Relaxed structures from a DFT study of Zr on Si's site in Si3N4 (P31c)

They can include metastable forms and reference structures, such as a clean host or a free molecule. Learned potentials proposed many of the starting structures, and made any amorphous part.

A periodic cell (N48Si35Zr, charge -2), relaxed in r2SCAN:
84
Lattice="3.8763 -6.7139 5.6197 -7.7525 0 5.6197 -3.8763 -6.7139 -5.6197" pbc="T T T"
N -3.873 -6.755 -3.964
N -2.633 -8.877 -2.629
N -6.328 -6.711 -2.588
N -2.618 -4.645 -2.586
N -1.579 -11.152 -1.343
N -5.092 -9.303 -1.347
N -8.788 -6.388 -1.292
N -1.163 -2.61 -1.276
Si -3.554 -8.508 -1.219
N -1.041 -6.418 -1.249
N -5.43 -4.57 -1.2
N -3.84 -6.81 -1.148
Si -5.482 -6.255 -1.116
Si -2.578 -5.617 -1.13
Si -6.212 -9.585 -0.056
Si -1.332 -10.067 -0.014
Si -8.022 -7.272 -0.019
Si -0.214 -7.258 0.043
Si -2.33 -2.869 -0.018
N -2.718 -9.119 0.093
N -6.405 -6.776 0.218
N -2.676 -4.543 0.202
N -1.138 -10.909 1.518
N -5.58 -9.006 1.459
N -8.807 -7.018 1.526
N -0.956 -6.949 1.544
N -5.063 -3.885 1.48
N -1.681 -2.308 1.502
Si 0.337 -11.781 1.644
Si -10.314 -7.866 1.625
N -4.131 -6.459 1.59
Si -3.663 -4.872 1.606
Si -1.636 -0.581 1.638
Si -5.589 -7.271 1.675
Zr -2.817 -8.013 1.837
N -7.766 -4.474 2.5
N 0.019 -4.452 2.511
N -3.795 -11.135 2.556
Si -4.087 -12.83 2.81
Si -5.118 -10.006 2.835
Si -8.013 -6.162 2.832
Si -0.192 -6.147 2.808
Si -6.191 -3.774 2.757
Si 1.608 -3.843 2.788
Si -9.116 -3.447 2.828
Si -1.363 -3.443 2.77
Si -2.15 -10.671 2.922
N -6.435 -11.267 2.99
N 1.449 -6.683 3.028
N -2.657 -4.562 2.992
N -6.562 -2.102 3.031
N -6.415 -6.75 3.072
N -2.093 -9.09 3.519
Si -3.598 -8.465 4.304
N -1.008 -6.339 4.345
N -5.582 -4.403 4.294
Si -6.427 -12.263 4.414
N -3.862 -6.689 4.426
Si -5.499 -6.146 4.422
Si 2.279 -6.147 4.438
Si -2.571 -5.57 4.411
Si -7.442 -1.694 4.444
N -5.077 -9.396 4.457
N 0.014 -8.886 5.294
N -3.919 -2.239 5.257
Si -1.431 -9.857 5.439
N -7.772 -8.963 5.366
Si -0.217 -7.216 5.613
Si -5.242 -3.293 5.58
Si -6.208 -9.622 5.685
N -6.551 -11.318 5.848
N -6.3 -6.74 5.827
N 1.439 -6.701 5.836
N -2.671 -4.554 5.797
N -6.519 -2.134 5.821
N -2.727 -8.775 5.86
N -1.025 -6.971 7.148
N -5.019 -4.092 7.117
N -5.6 -9.023 7.203
Si -2.568 -7.813 7.246
Si -3.519 -4.979 7.249
Si -5.489 -7.282 7.256
N -3.869 -6.672 7.28
N -3.849 -6.71 10.081

A periodic cell (N48Si35Zr, charge -2, atomic moments summing to 1.1 μB), relaxed in r2SCAN:
84
Lattice="3.8763 -6.7139 5.6197 -7.7525 0 5.6197 -3.8763 -6.7139 -5.6197" pbc="T T T"
N -3.88 -6.73 -3.977
N -2.661 -8.873 -2.658
N -6.336 -6.75 -2.586
N -2.619 -4.631 -2.592
N -1.594 -11.145 -1.343
N -5.073 -9.314 -1.337
N -8.808 -6.427 -1.291
N -1.039 -6.407 -1.253
N -5.477 -4.543 -1.257
N -1.173 -2.61 -1.281
Si -3.547 -8.474 -1.23
N -3.856 -6.783 -1.171
Si -5.491 -6.223 -1.145
Si -2.58 -5.612 -1.139
Si -1.33 -10.026 -0.039
Si -6.182 -9.589 -0.037
N -2.647 -9.008 0.043
Si -8.024 -7.285 -0.016
Si -0.199 -7.27 0.023
Si -2.338 -2.875 -0.018
N -6.409 -6.774 0.195
N -2.683 -4.551 0.202
N -1.139 -10.835 1.517
N -5.532 -9.004 1.489
N -8.807 -7.012 1.524
N -0.891 -7.01 1.541
N -5.056 -3.895 1.465
N -1.675 -2.314 1.499
Si 0.319 -11.744 1.642
Si -10.322 -7.849 1.617
Si -5.596 -7.248 1.641
N -4.137 -6.481 1.601
Si -3.667 -4.896 1.605
Si -1.636 -0.585 1.636
Zr -2.764 -8.02 1.864
N -7.757 -4.467 2.5
N 0.016 -4.466 2.503
N -3.844 -11.198 2.558
Si -6.178 -3.773 2.747
Si -4.084 -12.881 2.825
Si -5.156 -10.1 2.813
Si -8.016 -6.155 2.83
Si -0.183 -6.164 2.793
Si 1.596 -3.837 2.784
Si -9.114 -3.444 2.816
Si -1.359 -3.45 2.773
Si -2.248 -10.555 2.866
N -6.475 -11.28 3.005
N 1.457 -6.688 3.032
N -2.655 -4.574 2.99
N -6.417 -6.749 3.056
N -6.546 -2.108 3.074
N -2.162 -9.031 3.664
N -0.998 -6.342 4.343
N -5.563 -4.409 4.283
Si -6.435 -12.284 4.429
N -5.041 -9.364 4.389
N -3.845 -6.714 4.419
Si -5.492 -6.152 4.402
Si 2.274 -6.138 4.441
Si -2.554 -5.57 4.411
Si -3.559 -8.454 4.494
Si -7.452 -1.701 4.462
N -7.738 -8.963 5.299
N 0.004 -8.891 5.295
N -3.901 -2.253 5.292
Si -1.457 -9.857 5.418
Si -6.186 -9.614 5.641
Si -0.215 -7.222 5.616
Si -5.239 -3.3 5.579
N -6.535 -11.308 5.84
N -6.279 -6.747 5.803
N 1.435 -6.701 5.838
N -2.662 -4.564 5.811
N -6.511 -2.133 5.824
N -2.759 -8.817 5.984
N -5.03 -4.103 7.114
N -5.591 -9.025 7.176
N -1.025 -6.992 7.155
Si -3.539 -4.991 7.248
Si -2.56 -7.812 7.312
Si -5.498 -7.283 7.252
N -3.87 -6.682 7.288
N -3.858 -6.715 10.09

A periodic cell (N48Si35Zr, charge -4), relaxed in r2SCAN:
84
Lattice="3.8763 -6.7139 5.6197 -7.7525 0 5.6197 -3.8763 -6.7139 -5.6197" pbc="T T T"
N -3.888 -6.737 -3.969
N -2.669 -8.863 -2.649
N -6.363 -6.827 -2.571
N -2.632 -4.634 -2.587
N -1.618 -11.13 -1.329
N -5.066 -9.328 -1.329
N -8.835 -6.468 -1.276
N -1.04 -6.41 -1.257
N -5.549 -4.529 -1.311
N -1.163 -2.622 -1.269
Si -3.552 -8.454 -1.209
N -3.885 -6.764 -1.193
Si -5.529 -6.197 -1.163
Si -2.59 -5.619 -1.14
Si -1.35 -10.001 -0.025
Si -6.198 -9.6 -0.039
N -2.618 -8.926 0.049
Si -8.023 -7.292 -0.01
Si -0.204 -7.271 0.035
Si -2.323 -2.886 -0.002
N -6.421 -6.754 0.198
N -2.672 -4.558 0.201
N -5.061 -3.905 1.448
N -1.152 -10.843 1.494
N -5.598 -8.995 1.453
N -8.804 -7.029 1.535
N -0.867 -6.974 1.541
N -1.645 -2.324 1.502
Si 0.292 -11.745 1.645
Si -10.327 -7.85 1.62
Si -5.57 -7.263 1.631
N -4.116 -6.497 1.565
Si -3.676 -4.908 1.594
Si -1.64 -0.595 1.649
Zr -2.743 -8.06 2
N -3.87 -11.331 2.52
N -7.768 -4.472 2.501
N 0.028 -4.453 2.498
Si -6.177 -3.776 2.726
Si -4.12 -12.958 2.832
Si -2.36 -10.466 2.785
Si -4.87 -9.926 2.788
Si -8.006 -6.162 2.831
Si -0.172 -6.15 2.797
Si 1.603 -3.824 2.788
Si -1.352 -3.454 2.78
Si -9.124 -3.449 2.827
N -6.453 -11.272 3.01
N -6.402 -6.739 3.047
N 1.468 -6.672 3.038
N -2.651 -4.573 2.983
N -6.56 -2.113 3.064
N -1.951 -8.944 3.758
N -5.577 -4.408 4.282
Si -6.43 -12.257 4.401
Si -3.591 -8.494 4.393
N -3.837 -6.702 4.417
N -0.962 -6.295 4.365
Si -5.477 -6.155 4.4
Si -2.551 -5.576 4.41
N -5.062 -9.423 4.474
Si 2.278 -6.126 4.452
Si -7.448 -1.694 4.457
Si -1.479 -9.808 5.314
N -7.741 -8.962 5.314
N 0.04 -8.893 5.34
N -3.912 -2.256 5.263
Si -0.208 -7.227 5.622
Si -5.239 -3.305 5.579
Si -6.206 -9.644 5.671
N -6.277 -6.743 5.799
N 1.443 -6.704 5.848
N -2.678 -4.567 5.802
N -6.516 -2.135 5.827
N -6.544 -11.335 5.86
N -2.817 -8.852 5.966
N -1.045 -7.055 7.147
N -5.02 -4.09 7.122
N -5.626 -9.024 7.211
Si -5.498 -7.28 7.25
Si -2.594 -7.842 7.268
N -3.877 -6.681 7.281
Si -3.503 -4.979 7.283
N -3.861 -6.712 10.094

A periodic cell (N48Si35Zr, charge -3, atomic moments summing to 0.6 μB), relaxed in r2SCAN:
84
Lattice="3.8763 -6.7139 5.6197 -7.7525 0 5.6197 -3.8763 -6.7139 -5.6197" pbc="T T T"
N -3.883 -6.746 -3.968
N -2.655 -8.875 -2.647
N -6.346 -6.765 -2.582
N -2.622 -4.643 -2.586
N -1.596 -11.14 -1.338
N -5.079 -9.321 -1.343
N -8.813 -6.421 -1.287
N -5.45 -4.565 -1.257
N -1.162 -2.616 -1.268
Si -3.552 -8.486 -1.219
N -3.858 -6.797 -1.175
N -1.04 -6.415 -1.25
Si -5.497 -6.235 -1.142
Si -2.586 -5.622 -1.134
Si -6.209 -9.593 -0.056
Si -1.344 -10.032 -0.023
Si -8.029 -7.283 -0.022
Si -0.205 -7.267 0.042
Si -2.328 -2.88 -0.008
N -2.668 -9.022 0.067
N -6.422 -6.762 0.197
N -2.676 -4.555 0.203
N -5.605 -8.996 1.449
N -5.063 -3.892 1.45
N -1.142 -10.863 1.512
N -8.807 -7.024 1.527
N -1.663 -2.319 1.502
Si 0.314 -11.764 1.648
Si -10.322 -7.859 1.62
Si -5.592 -7.262 1.636
N -0.9 -6.996 1.552
N -4.13 -6.492 1.574
Si -3.68 -4.898 1.596
Si -1.64 -0.59 1.644
Zr -2.784 -8.051 1.913
N -7.765 -4.471 2.501
N 0.023 -4.462 2.503
N -3.817 -11.2 2.568
Si -6.18 -3.772 2.73
Si -4.097 -12.87 2.826
Si -5.009 -9.938 2.829
Si -8.014 -6.161 2.832
Si -0.182 -6.16 2.798
Si 1.605 -3.838 2.785
Si -1.359 -3.456 2.771
Si -9.119 -3.448 2.832
Si -2.222 -10.57 2.876
N -6.429 -11.251 2.996
N 1.462 -6.674 3.036
N -2.656 -4.578 2.981
N -6.558 -2.105 3.05
N -6.413 -6.747 3.053
N -2.03 -9.052 3.683
N -0.991 -6.332 4.349
N -5.579 -4.408 4.279
Si -6.427 -12.25 4.405
Si -3.607 -8.496 4.364
N -3.85 -6.708 4.405
Si -5.488 -6.154 4.402
Si 2.282 -6.135 4.445
Si -2.564 -5.579 4.406
N -5.081 -9.409 4.494
Si -7.444 -1.692 4.45
N -3.921 -2.249 5.249
Si -1.464 -9.818 5.349
N -7.759 -8.964 5.336
N 0.029 -8.883 5.322
Si -0.211 -7.217 5.623
Si -5.242 -3.303 5.573
Si -6.218 -9.633 5.697
N -6.284 -6.742 5.807
N 1.442 -6.697 5.843
N -2.677 -4.562 5.793
N -6.516 -2.135 5.822
N -6.553 -11.327 5.858
N -2.773 -8.797 5.926
N -5.017 -4.088 7.116
N -5.618 -9.019 7.219
N -1.031 -6.988 7.152
Si -2.574 -7.814 7.267
Si -5.493 -7.275 7.254
N -3.871 -6.668 7.284
Si -3.505 -4.971 7.267
N -3.851 -6.706 10.085

A periodic cell (N48Si35Zr, charge -1, atomic moments summing to 0.6 μB), relaxed in r2SCAN:
84
Lattice="3.8763 -6.7139 5.6197 -7.7525 0 5.6197 -3.8763 -6.7139 -5.6197" pbc="T T T"
N -3.873 -6.734 -3.972
N -2.638 -8.868 -2.639
N -6.313 -6.703 -2.581
N -2.616 -4.629 -2.592
N -1.583 -11.153 -1.333
N -5.086 -9.294 -1.338
N -8.799 -6.424 -1.294
N -1.039 -6.404 -1.251
N -1.17 -2.606 -1.29
Si -3.553 -8.488 -1.231
N -5.485 -4.507 -1.194
N -3.843 -6.783 -1.14
Si -5.484 -6.215 -1.112
Si -2.571 -5.6 -1.138
Si -1.329 -10.05 -0.019
Si -6.176 -9.589 -0.029
Si -8.023 -7.285 -0.011
Si -0.191 -7.255 0.016
Si -5.26 -3.211 -0.041
Si -2.328 -2.862 -0.03
N -2.703 -9.093 0.07
N -6.407 -6.777 0.212
N -2.687 -4.534 0.204
N -1.144 -10.867 1.536
N -5.501 -9.009 1.504
N -8.81 -7.007 1.524
N -0.91 -6.927 1.519
N -1.694 -2.305 1.501
Si 0.332 -11.752 1.64
Si -10.317 -7.852 1.623
N -4.186 -6.398 1.577
Si -3.638 -4.854 1.631
N -5.028 -3.861 1.556
Si -1.631 -0.576 1.639
Zr -2.791 -7.876 1.74
Si -5.606 -7.253 1.671
N -3.844 -11.197 2.536
N -7.752 -4.474 2.502
N 0.025 -4.444 2.521
Si -4.082 -12.883 2.817
Si -5.199 -10.147 2.812
Si -8.018 -6.159 2.83
Si -0.173 -6.138 2.803
Si -6.191 -3.778 2.803
Si 1.61 -3.836 2.799
Si -9.107 -3.444 2.81
Si -1.353 -3.434 2.778
Si -2.225 -10.651 2.897
N -6.488 -11.306 3.005
N 1.458 -6.693 3.025
N -2.638 -4.567 3.007
N -6.423 -6.756 3.076
N -6.56 -2.109 3.054
N -2.409 -9.053 3.357
N -1.001 -6.358 4.336
N -5.563 -4.414 4.311
Si -6.436 -12.299 4.436
N -5.046 -9.351 4.352
N -3.844 -6.718 4.405
Si -5.493 -6.156 4.414
Si 2.275 -6.147 4.44
Si -2.548 -5.574 4.419
Si -3.56 -8.45 4.453
Si -7.448 -1.701 4.459
N -7.756 -8.959 5.331
N -0.01 -8.908 5.259
N -3.895 -2.255 5.312
Si -6.185 -9.606 5.626
Si -0.216 -7.233 5.606
Si -5.236 -3.3 5.6
N -6.536 -11.302 5.833
N -6.273 -6.756 5.813
N 1.433 -6.717 5.832
N -2.652 -4.569 5.818
N -6.51 -2.134 5.826
N -2.682 -8.813 5.891
N -5.025 -4.112 7.125
N -5.563 -9.034 7.156
N -1.012 -7.014 7.152
Si -3.544 -5.009 7.24
Si -2.549 -7.829 7.281
Si -5.487 -7.296 7.253
N -3.859 -6.702 7.265
N -3.859 -6.721 10.089

A periodic cell (N48Si35Zr, charge +1, atomic moments summing to 0.7 μB), relaxed in r2SCAN:
84
Lattice="3.8763 -6.7139 5.6197 -7.7525 0 5.6197 -3.8763 -6.7139 -5.6197" pbc="T T T"
N -3.882 -6.725 -3.948
N -2.641 -8.851 -2.629
N -6.318 -6.693 -2.587
N -2.628 -4.62 -2.582
N -1.606 -11.146 -1.324
N -5.074 -9.308 -1.321
N -8.798 -6.423 -1.296
N -1.033 -6.398 -1.266
N -1.17 -2.618 -1.279
Si -3.564 -8.479 -1.235
N -5.519 -4.463 -1.226
N -3.858 -6.761 -1.096
Si -5.51 -6.175 -1.136
Si -2.556 -5.587 -1.142
Si -1.313 -10.047 -0.031
Si -6.175 -9.598 -0.017
Si -8.022 -7.28 -0.017
Si -0.142 -7.248 -0.04
Si -5.242 -3.239 -0.018
Si -2.326 -2.875 -0.02
N -2.673 -9.032 0.08
N -6.394 -6.752 0.205
N -2.703 -4.557 0.222
N -1.156 -10.82 1.545
N -5.509 -9.011 1.522
N -8.805 -6.999 1.517
N -0.83 -6.911 1.484
N -1.705 -2.315 1.515
Si -10.308 -7.844 1.624
Si -5.642 -7.276 1.648
N -5.048 -3.937 1.555
Si -1.643 -0.587 1.64
Si 0.316 -11.73 1.653
Zr -2.606 -7.827 1.674
N -4.136 -6.489 1.665
Si -3.631 -4.868 1.656
N -3.875 -11.211 2.511
N -7.76 -4.464 2.495
N 0.03 -4.44 2.518
Si -4.095 -12.894 2.81
Si -5.219 -10.164 2.817
Si -8.022 -6.141 2.81
Si -0.139 -6.123 2.806
Si -6.204 -3.785 2.811
Si 1.613 -3.822 2.797
Si -9.115 -3.439 2.814
Si -1.348 -3.44 2.785
Si -2.284 -10.637 2.867
N -6.506 -11.312 3.018
N 1.476 -6.689 3.023
N -2.626 -4.595 3.014
N -6.409 -6.725 3.058
N -6.557 -2.114 3.058
N -2.614 -9.012 3.264
N -1 -6.394 4.315
N -5.552 -4.405 4.313
Si -6.432 -12.3 4.446
N -5.065 -9.347 4.353
N -3.846 -6.74 4.383
Si -5.494 -6.132 4.408
Si 2.272 -6.143 4.448
Si -2.525 -5.584 4.433
Si -3.592 -8.477 4.539
Si -7.45 -1.714 4.467
N -7.752 -8.952 5.305
N -0.012 -8.931 5.261
N -3.882 -2.249 5.317
Si -6.195 -9.613 5.631
Si -0.21 -7.253 5.603
Si -5.229 -3.289 5.605
N -6.555 -11.302 5.841
N -6.244 -6.761 5.796
N 1.433 -6.727 5.831
N -2.649 -4.581 5.824
N -6.507 -2.128 5.833
N -2.659 -8.831 5.902
N -1.009 -7.028 7.144
N -5.023 -4.107 7.128
N -5.573 -9.034 7.156
Si -3.549 -5.005 7.248
Si -2.533 -7.836 7.295
Si -5.486 -7.305 7.252
N -3.851 -6.712 7.25
N -3.859 -6.724 10.096

A periodic cell (N48Si35Zr, charge -2), relaxed in r2SCAN:
84
Lattice="3.8763 -6.7139 5.6197 -7.7525 0 5.6197 -3.8763 -6.7139 -5.6197" pbc="T T T"
N -3.894 -6.782 -3.964
N -2.568 -4.691 -2.654
N -2.712 -8.878 -2.634
N -6.343 -6.715 -2.552
N -5.046 -9.357 -1.306
N -8.763 -6.363 -1.256
N -1.018 -6.379 -1.254
N -1.158 -2.67 -1.278
Si -3.578 -8.422 -1.172
N -3.896 -6.701 -1.186
Si -2.565 -5.597 -1.192
Si -5.521 -6.125 -1.138
N -5.705 -4.407 -1.135
Zr -1.189 -10.221 -0.086
Si -6.172 -9.596 -0.01
Si -7.966 -7.248 0.003
Si -0.174 -7.211 0.019
Si -5.262 -3.263 0.046
Si -2.328 -2.898 -0.014
N -2.771 -8.792 0.245
N -2.698 -4.586 0.204
N -6.326 -6.746 0.251
N -5.594 -9.027 1.544
N -8.777 -7.04 1.537
N -1.033 -7.045 1.535
N -1.728 -2.339 1.531
Si 0.214 -11.786 1.599
Si -10.32 -7.851 1.627
Si -2.577 -7.844 1.623
Si -3.573 -5.015 1.643
N -5.025 -4.074 1.556
Si -5.51 -7.293 1.675
N -3.895 -6.697 1.679
Si -1.658 -0.606 1.668
N -1.032 -10.721 1.941
N -0.071 -4.528 2.383
N -3.853 -11.176 2.498
N -7.737 -4.487 2.469
Si 1.49 -3.839 2.598
Si -4.087 -12.858 2.817
Si -5.209 -10.154 2.809
Si -7.986 -6.164 2.825
Si -0.185 -6.229 2.83
Si -6.184 -3.826 2.793
Si -9.112 -3.474 2.786
Si -1.372 -3.474 2.787
Si -2.304 -10.491 2.93
N -6.495 -11.306 3.015
N -2.663 -4.6 3.037
N -6.539 -2.147 3.021
N -2.682 -8.801 3.059
N 1.382 -6.848 3.124
N -6.334 -6.689 3.06
N 2.175 -4.545 3.897
N -4.96 -9.36 4.342
N -5.555 -4.383 4.303
N -1.04 -6.396 4.358
Si -7.447 -1.726 4.438
Si -6.446 -12.301 4.452
Si -3.552 -8.381 4.468
N -3.887 -6.69 4.487
Si -5.512 -6.109 4.489
Si -2.563 -5.581 4.459
Si 2.358 -6.034 4.644
N -7.523 -8.768 5.165
N -3.855 -2.206 5.248
N -0.034 -8.971 5.305
Si -5.2 -3.238 5.537
Si -6.109 -9.553 5.614
Si -0.238 -7.279 5.625
N -6.588 -11.222 5.808
N -2.661 -4.564 5.839
N -6.498 -2.127 5.814
N -2.634 -8.783 5.865
N 1.377 -6.789 5.886
N -6.311 -6.595 5.925
N -5.027 -4.049 7.027
N -5.5 -9.021 7.15
N -1.037 -7.008 7.173
Si -2.578 -7.802 7.289
Si -5.529 -7.276 7.34
N -3.89 -6.684 7.293
Si -3.587 -4.984 7.263
N -3.816 -6.767 10.048

A periodic cell (N48Si35Zr, charge -2), relaxed in r2SCAN:
84
Lattice="3.8763 -6.7139 5.6197 -7.7525 0 5.6197 -3.8763 -6.7139 -5.6197" pbc="T T T"
N -3.908 -6.692 -4.054
N -2.676 -8.744 -2.732
N -6.36 -6.692 -2.606
N -2.617 -4.611 -2.616
N -5.112 -9.314 -1.311
N -8.803 -6.351 -1.282
N -1.035 -6.34 -1.284
N -1.172 -2.644 -1.302
Si -3.481 -8.645 -1.184
N -3.888 -6.743 -1.215
Si -5.486 -6.156 -1.182
Si -2.608 -5.618 -1.185
N -5.642 -4.398 -1.197
Zr -1.456 -10.125 -0.187
Si -6.212 -9.578 -0.019
Si -7.979 -7.224 -0.029
Si -0.234 -7.18 -0.002
Si -5.259 -3.248 0.014
Si -2.329 -2.895 -0.022
N -6.337 -6.723 0.209
N -2.713 -4.573 0.199
N -2.787 -8.637 0.343
N -5.615 -9.009 1.534
Si -10.332 -7.777 1.538
N -8.801 -6.949 1.479
N -1.064 -6.949 1.527
N -5.043 -4.045 1.538
N -1.716 -2.308 1.505
Si -5.53 -7.275 1.638
Si -3.594 -4.978 1.643
Si -1.65 -0.562 1.618
Si 0.264 -11.723 1.669
N -1.196 -10.911 1.748
Si -2.594 -7.744 1.706
N -3.933 -6.644 1.724
N -3.884 -11.153 2.493
N -7.755 -4.461 2.461
N -0.032 -4.48 2.497
Si -4.115 -12.837 2.806
Si -5.247 -10.145 2.789
Si -0.236 -6.158 2.813
Si -8.003 -6.143 2.795
Si -6.192 -3.809 2.787
Si -9.116 -3.447 2.774
Si -1.379 -3.436 2.803
Si -2.331 -10.508 2.89
Si 1.502 -3.758 2.925
N -6.494 -11.319 2.99
N 1.303 -6.925 3.015
N -6.362 -6.674 3.026
N -2.67 -4.577 3.026
N -6.555 -2.134 2.99
N -2.662 -8.801 3.079
N 2.529 -4.756 3.871
N -5.022 -9.346 4.33
N -1.065 -6.381 4.348
Si 2.266 -6.315 4.316
N -5.58 -4.37 4.312
Si -6.51 -12.3 4.419
Si -5.534 -6.098 4.449
Si -7.43 -1.758 4.422
Si -3.583 -8.388 4.468
N -3.909 -6.692 4.479
Si -2.595 -5.557 4.463
N -7.649 -8.774 5.182
N -0.025 -8.936 5.299
N -3.897 -2.193 5.27
Si -6.208 -9.569 5.574
Si -0.242 -7.242 5.606
Si -5.231 -3.247 5.604
N -6.693 -11.244 5.791
N 1.411 -6.723 5.788
N -2.733 -4.548 5.841
N -6.506 -2.105 5.783
N -2.65 -8.787 5.85
N -6.346 -6.619 5.865
N -5.551 -9.044 7.099
N -1.044 -6.986 7.145
N -5.09 -4.014 7.114
Si -5.548 -7.303 7.231
Si -2.588 -7.789 7.261
N -3.926 -6.689 7.28
Si -3.673 -4.954 7.292
N -3.848 -6.817 10.055

A periodic cell (N48Si35Zr, charge -2, atomic moments summing to 1.2 μB), relaxed in r2SCAN:
84
Lattice="3.8763 -6.7139 5.6197 -7.7525 0 5.6197 -3.8763 -6.7139 -5.6197" pbc="T T T"
N -3.864 -6.755 -3.989
N -2.696 -8.881 -2.628
N -6.345 -6.712 -2.566
N -2.545 -4.647 -2.618
N -5.04 -9.346 -1.302
N -8.784 -6.388 -1.262
N -1.015 -6.367 -1.257
N -1.148 -2.652 -1.274
Si -3.559 -8.418 -1.166
N -3.893 -6.682 -1.207
Si -2.558 -5.587 -1.174
Si -5.518 -6.115 -1.149
N -5.733 -4.398 -1.109
Zr -1.169 -10.225 -0.041
Si -6.166 -9.593 -0.007
Si -7.965 -7.251 0.001
Si -0.185 -7.208 0.014
Si -5.257 -3.252 0.05
Si -2.318 -2.889 -0.005
N -2.766 -8.749 0.245
N -6.323 -6.749 0.239
N -2.689 -4.573 0.216
N -8.767 -7.033 1.541
N -1.052 -7.02 1.527
N -1.71 -2.31 1.528
N -5.597 -9.023 1.551
Si -10.308 -7.851 1.632
Si -2.584 -7.842 1.623
N -5.011 -4.052 1.564
Si -1.633 -0.566 1.648
Si 0.274 -11.752 1.671
Si -5.507 -7.288 1.669
N -3.897 -6.683 1.692
Si -3.568 -5.005 1.654
N -1.112 -10.915 1.966
N -0.064 -4.516 2.385
N -3.885 -11.181 2.512
N -7.72 -4.48 2.474
Si 1.506 -3.854 2.657
Si -4.095 -12.863 2.825
Si -5.23 -10.154 2.819
Si -7.976 -6.159 2.826
Si -0.221 -6.21 2.808
Si -6.169 -3.814 2.799
Si -9.078 -3.455 2.793
Si -1.362 -3.452 2.79
Si -2.339 -10.51 2.94
N -6.516 -11.306 3.028
N -2.652 -4.587 3.043
N -6.537 -2.135 3.024
N -2.672 -8.808 3.06
N 1.334 -6.921 3.057
N -6.328 -6.683 3.055
N 2.176 -4.64 3.925
N -4.966 -9.364 4.348
N -5.546 -4.378 4.309
N -1.035 -6.388 4.354
Si 2.251 -6.205 4.407
Si -7.432 -1.724 4.449
Si -6.468 -12.305 4.456
Si -3.553 -8.386 4.467
N -3.882 -6.69 4.488
Si -5.507 -6.105 4.48
Si -2.563 -5.572 4.465
N -7.525 -8.752 5.17
N -0.021 -8.954 5.311
N -3.852 -2.211 5.258
Si -6.132 -9.573 5.61
Si -0.229 -7.261 5.625
Si -5.194 -3.241 5.554
N -6.586 -11.257 5.823
N 1.41 -6.748 5.838
N -6.485 -2.119 5.816
N -2.628 -8.774 5.866
N -6.316 -6.579 5.913
N -2.665 -4.562 5.85
N -5.034 -4.044 7.05
N -5.486 -9.037 7.132
N -1.032 -7 7.166
Si -2.573 -7.797 7.286
Si -5.525 -7.3 7.277
N -3.896 -6.687 7.293
Si -3.601 -4.98 7.275
N -3.857 -6.768 10.058

A periodic cell (N48Si35Zr, charge -3, atomic moments summing to 0.5 μB), relaxed in r2SCAN:
84
Lattice="3.8763 -6.7139 5.6197 -7.7525 0 5.6197 -3.8763 -6.7139 -5.6197" pbc="T T T"
N -3.875 -6.74 -3.962
N -2.674 -8.862 -2.622
N -6.336 -6.71 -2.565
N -2.583 -4.639 -2.591
N -5.048 -9.345 -1.261
N -1.156 -2.652 -1.268
Si -3.57 -8.435 -1.159
N -3.884 -6.696 -1.183
N -8.734 -6.359 -1.235
N -1.015 -6.362 -1.246
Si -5.51 -6.132 -1.153
N -5.654 -4.406 -1.185
Si -2.56 -5.582 -1.143
Zr -1.352 -10.269 -0.279
Si -6.188 -9.634 0.029
Si -7.941 -7.241 0.009
Si -0.185 -7.231 0.021
Si -5.273 -3.274 0.035
Si -2.32 -2.835 0.023
N -2.675 -4.562 0.239
N -2.74 -8.729 0.256
N -6.307 -6.723 0.257
N -8.762 -7.028 1.543
N -5.032 -4.078 1.544
N -5.584 -9.019 1.565
Si -10.305 -7.842 1.615
Si -2.556 -7.819 1.648
N -1.017 -7.021 1.56
N -1.674 -2.374 1.588
Si 0.286 -11.745 1.677
Si -5.495 -7.286 1.68
N -3.881 -6.682 1.702
Si -3.556 -4.996 1.674
Si -1.633 -0.634 1.675
N -1.075 -10.795 1.772
N -3.791 -11.166 2.471
N -7.761 -4.478 2.454
N -0.01 -4.524 2.511
Si 1.583 -3.85 2.642
Si -4.099 -12.837 2.816
Si -5.156 -10.17 2.803
Si -7.977 -6.16 2.833
Si -6.208 -3.807 2.761
Si -9.111 -3.441 2.809
Si -2.258 -10.498 2.878
Si -0.204 -6.21 2.879
Si -1.341 -3.49 2.855
N -6.31 -11.396 2.995
N -6.568 -2.129 3.008
N -2.655 -8.809 3.065
N 1.376 -6.804 3.122
N -6.331 -6.68 3.06
N -2.64 -4.613 3.077
N -5.563 -4.369 4.245
N -4.963 -9.376 4.357
N -1.05 -6.412 4.405
Si -7.465 -1.679 4.431
Si -6.43 -12.312 4.455
Si -3.555 -8.387 4.475
N -3.891 -6.696 4.499
Si -5.51 -6.09 4.492
Si 2.279 -5.992 4.531
Si -2.575 -5.563 4.555
N -7.582 -8.793 5.153
N -3.837 -2.183 5.231
N -0.055 -9.002 5.299
Si -5.215 -3.189 5.45
Si -6.167 -9.564 5.602
Si -0.217 -7.313 5.647
N -6.638 -11.252 5.818
N 1.445 -7.027 5.842
N -6.488 -2.061 5.773
N -2.646 -8.794 5.875
N -6.323 -6.613 5.909
N -2.721 -4.56 5.92
N -5.142 -4.012 6.871
N -5.561 -9.021 7.155
N -1.024 -7.026 7.183
Si -2.597 -7.765 7.282
Si -5.534 -7.269 7.329
N -3.919 -6.674 7.316
Si -3.806 -4.905 7.546
N -4.869 -4.615 9.053
N -3.835 -6.737 10.092
